Relaxed structures: SrZrO2

Films of SrZrO2 with (11-20) faces were cut to different thicknesses. Each has the bulk's composition, and bare surfaces. Indices refer to the conventional cell of the ordered crystal (R3m). The in-plane lattice was held at the bulk's, and all atoms relaxed.

SrZrO2 (R3m), relaxed in r2SCAN (VASP):
{"group": "R3m", "cell": {"a": 3.654, "c": 19.916}, "sites": [["O", "3a", 0, 0, 0.1672], ["O", "3a", 0, 0, 0.596], ["Sr", "3a", 0, 0, 0.9916], ["Zr", "3a", 0, 0, 0.4952]]}

SrZrO2 (R3m), relaxed in LDA (SIESTA):
{"group": "R3m", "cell": {"a": 3.605, "c": 19.347}, "sites": [["O", "3a", 0, 0, 0.1654], ["O", "3a", 0, 0, 0.5973], ["Sr", "3a", 0, 0, 0.9933], ["Zr", "3a", 0, 0, 0.494]]}

The (11-20) surface of SrZrO2 (R3m), 3.6 Å film, relaxed in r2SCAN (VASP):
8
Lattice="6.9662 0.0121 0 -1.927 6.0282 0 0 0 14.8168" pbc="T T F"
Sr 5.86 2.785 6.288
Zr 2.853 0.578 7.144
O 3.592 2.529 7.162
O 0.96 1.671 7.361
O -0.003 4.685 7.456
Zr 1.889 3.592 7.672
O 2.629 5.543 7.654
Sr 4.897 5.799 8.528

The (11-20) surface of SrZrO2 (R3m), 3.6 Å film, relaxed in PBEsol (VASP):
8
Lattice="6.887 -0.0006 0 -1.9161 5.9941 0 0 0 14.8168" pbc="T T F"
Sr 5.771 2.784 6.316
O 3.529 2.498 6.945
Zr 2.835 0.558 7.272
O 0.965 1.651 7.4
O 0.007 4.648 7.417
Zr 1.877 3.555 7.545
O 2.571 5.495 7.872
Sr 4.813 5.781 8.5

The (11-20) surface of SrZrO2 (R3m), 3.6 Å film, relaxed in LDA (SIESTA):
8
Lattice="6.7772 -0.0187 0 -1.9012 5.9476 0 0 0 14.8168" pbc="T T F"
Sr 5.691 2.652 6.364
O 3.513 2.511 7.103
Zr 2.758 0.585 7.31
O 0.91 1.646 7.428
O -0.041 4.619 7.388
Zr 1.808 3.558 7.506
O 2.562 5.484 7.714
Sr 4.741 5.625 8.452

The (11-20) surface of SrZrO2 (R3m), 5.5 Å film, relaxed in r2SCAN (VASP):
12
Lattice="6.9662 0.0121 0 -1.927 6.0282 0 0 0 16.6336" pbc="T T F"
Sr 5.75 3.148 6.306
O -0.333 5.332 6.389
Zr 3.304 0.064 6.749
O 3.504 2.074 6.663
Sr 0.182 0.097 8.317
O 0.592 2.51 8.317
Zr 2.59 2.857 8.317
O 2.126 5.02 8.317
Zr 3.304 0.064 9.884
O 3.504 2.074 9.971
O -0.333 5.332 10.244
Sr 5.75 3.148 10.327

The (11-20) surface of SrZrO2 (R3m), 5.5 Å film, relaxed in PBEsol (VASP):
12
Lattice="6.887 -0.0006 0 -1.9161 5.9941 0 0 0 16.6336" pbc="T T F"
Sr 5.702 3.102 6.345
O -0.351 5.299 6.398
O 3.464 2.063 6.656
Zr 3.27 0.066 6.76
Sr 0.163 0.089 8.317
O 0.554 2.496 8.317
Zr 2.55 2.825 8.317
O 2.103 4.994 8.317
Zr 3.27 0.066 9.873
O 3.464 2.063 9.978
O -0.351 5.299 10.235
Sr 5.702 3.102 10.289

The (11-20) surface of SrZrO2 (R3m), 5.5 Å film, relaxed in LDA (SIESTA):
12
Lattice="6.7772 -0.0187 0 -1.9012 5.9476 0 0 0 16.6336" pbc="T T F"
Sr 5.687 3.047 6.436
O -0.449 5.302 6.375
O 3.48 2.015 6.659
Zr 3.188 0.046 6.766
Sr 0.096 0.064 8.317
O 0.503 2.501 8.317
Zr 2.551 2.781 8.317
O 2.026 4.95 8.317
Zr 3.188 0.046 9.868
O 3.48 2.015 9.975
Sr 5.687 3.047 10.197
O -0.449 5.302 10.259

The (11-20) surface of SrZrO2 (R3m), 7.3 Å film, relaxed in r2SCAN (VASP):
16
Lattice="6.9662 0.0121 0 -1.927 6.0282 0 0 0 18.4504" pbc="T T F"
Sr 5.785 3.088 6.287
O -0.234 5.309 6.445
Zr 3.345 0.212 6.83
O 3.501 2.244 6.783
Sr 0.057 0.01 8.144
O 0.472 2.435 8.169
O 2.335 5.005 8.201
Zr 2.375 2.838 8.459
Zr 1.412 5.852 9.991
O 3.299 1.991 10.25
Sr -0.907 3.024 10.306
O -0.491 5.449 10.281
Zr 2.382 3.226 11.62
O 2.537 5.258 11.668
O 0.73 2.295 12.005
Sr 6.749 0.073 12.164

The (11-20) surface of SrZrO2 (R3m), 7.3 Å film, relaxed in PBEsol (VASP):
16
Lattice="6.887 -0.0006 0 -1.9161 5.9941 0 0 0 18.4504" pbc="T T F"
Sr 5.743 3.065 6.368
O -0.295 5.31 6.445
Zr 3.29 0.201 6.835
O 3.473 2.214 6.762
Sr 0.05 0.017 8.198
O 0.479 2.434 8.197
O 2.26 4.935 8.167
Zr 2.399 2.801 8.47
Zr 1.441 5.798 9.981
O 3.218 1.938 10.283
Sr -0.908 3.014 10.252
O -0.479 5.431 10.253
Zr 2.332 3.198 11.615
O 2.515 5.211 11.688
O 0.663 2.313 12.005
Sr 6.701 0.068 12.082

The (11-20) surface of SrZrO2 (R3m), 7.3 Å film, relaxed in LDA (SIESTA):
16
Lattice="6.7772 -0.0187 0 -1.9012 5.9476 0 0 0 18.4504" pbc="T T F"
O -0.374 5.31 6.441
Sr 5.715 3.027 6.47
Zr 3.222 0.207 6.848
O 3.445 2.206 6.752
O 2.2 4.851 8.119
Sr 4.873 5.924 8.235
O 0.453 2.412 8.256
Zr 2.406 2.743 8.498
Zr 1.456 5.716 9.952
Sr 5.824 2.95 10.215
O -0.497 5.385 10.194
O 3.151 1.877 10.331
Zr 2.272 3.181 11.603
O 2.494 5.18 11.699
Sr 6.666 0.054 11.981
O 0.577 2.336 12.009
